Relaxed structures: Mg2Cd2Se3Te

Biaxial strain was applied to Mg2Cd2Se3Te in the (0001) plane. Positive strain is tensile. Indices refer to the conventional cell of the ordered crystal (P3m1). The atoms and the rest of the lattice relaxed, so that the only stress is the imposed one.

Mg2Cd2Se3Te (P3m1), +1.2% biaxial strain in the (0001) plane, relaxed in PBE:
{"group": "P3m1", "cell": {"a": 4.458, "c": 14.167}, "sites": [["Cd", "1a", 0, 0, 0.2408], ["Cd", "1c", "2/3", "1/3", 0.9915], ["Mg", "1a", 0, 0, 0.7486], ["Mg", "1c", "2/3", "1/3", 0.5156], ["Se", "1a", 0, 0, 0.9323], ["Se", "1c", "2/3", "1/3", 0.1814], ["Se", "1c", "2/3", "1/3", 0.6986], ["Te", "1a", 0, 0, 0.443]]}

Mg2Cd2Se3Te (P3m1), +2.4% biaxial strain in the (0001) plane, relaxed in PBE:
{"group": "P3m1", "cell": {"a": 4.511, "c": 14.024}, "sites": [["Cd", "1a", 0, 0, 0.2395], ["Cd", "1c", "2/3", "1/3", 0.9901], ["Mg", "1a", 0, 0, 0.7477], ["Mg", "1c", "2/3", "1/3", 0.5148], ["Se", "1a", 0, 0, 0.9333], ["Se", "1c", "2/3", "1/3", 0.1823], ["Se", "1c", "2/3", "1/3", 0.6997], ["Te", "1a", 0, 0, 0.4443]]}

Mg2Cd2Se3Te (P3m1), +3.6% biaxial strain in the (0001) plane, relaxed in PBE:
{"group": "P3m1", "cell": {"a": 4.564, "c": 13.878}, "sites": [["Cd", "1a", 0, 0, 0.2383], ["Cd", "1c", "2/3", "1/3", 0.9888], ["Mg", "1a", 0, 0, 0.7468], ["Mg", "1c", "2/3", "1/3", 0.514], ["Se", "1a", 0, 0, 0.9343], ["Se", "1c", "2/3", "1/3", 0.1832], ["Se", "1c", "2/3", "1/3", 0.7008], ["Te", "1a", 0, 0, 0.4456]]}

Mg2Cd2Se3Te (P3m1), +3.6% biaxial strain in the (0001) plane, other dimensions held, relaxed in PBE:
{"group": "P3m1", "cell": {"a": 4.564, "c": 14.309}, "sites": [["Cd", "1a", 0, 0, 0.2403], ["Cd", "1c", "2/3", "1/3", 0.9912], ["Mg", "1a", 0, 0, 0.7489], ["Mg", "1c", "2/3", "1/3", 0.5146], ["Se", "1a", 0, 0, 0.933], ["Se", "1c", "2/3", "1/3", 0.1817], ["Se", "1c", "2/3", "1/3", 0.6983], ["Te", "1a", 0, 0, 0.4436]]}
